Crystal record: GeC3Si16 (P1)

This crystal was built from SnSi4 (Cm; itself made from Si by substitution) by replacing Sn by Ge, then replacing 75% of the Ge by C in an ordered pattern.

Structure relaxed by PBE in the program GPAW. Relaxed separately: the machine-learned potential SevenNet-l3i5.

Computing times, on virtual CPUs of a shared server
Method | k-points | One run
PBE (GPAW) | 5×4×4 | 3.1 min on 8 CPUs
SevenNet-l3i5 | n/a | 1.5 s on 1 CPU
One run is the wall time to compute the 20-atom cell from scratch, at fixed geometry with those k-points, plus any analysis of its bands, orbitals and charges, which differs between methods.

The density of states is a broadened average over interpolated bands, and can be 20% or more from the value at the Fermi level itself. The formation energy's elemental references include diamond-cubic C.

Triclinic, P1 (No. 1), with a = 6.319 Å, b = 7.270 Å, c = 8.125 Å, α = 102.9°, β = 97.5°, γ = 106.7°
Si (0.849, 0.830, 0.439), (0.852, 0.319, 0.450), (0.953, 0.066, 0.289), (0.940, 0.555, 0.294), (0.469, 0.767, 0.482), (0.471, 0.207, 0.481), (0.048, 0.216, 0.870), (0.067, 0.745, 0.867), (0.142, 0.961, 0.690), (0.093, 0.450, 0.718), (0.642, 0.936, 0.054), (0.645, 0.412, 0.046), (0.650, 0.120, 0.849), (0.695, 0.655, 0.900), (0.296, 0.860, 0.142), (0.299, 0.359, 0.148)
C (0.436, 0.014, 0.622), (0.252, 0.638, 0.264), (0.260, 0.122, 0.263)
Ge (0.442, 0.518, 0.633)

Property | PBE | SevenNet-l3i5
Formation energy (eV/atom) | 0.148 | 0.144
Volume per atom (Å³) | 17.04 | 17.13
Bulk modulus (GPa) | n/a | 100
Density of states within 0.4 eV of E_F (states/eV per atom) | 0.06 | n/a

It has no band gap in PBE, and the states at the Fermi level are mainly Si p. The tight-binding model GFN1-xTB has no result, as it failed a test of convergence.

At 0 K, SevenNet-l3i5 finds no imaginary vibration in a supercell of 40 atoms. In PBE it is unstable against its elements.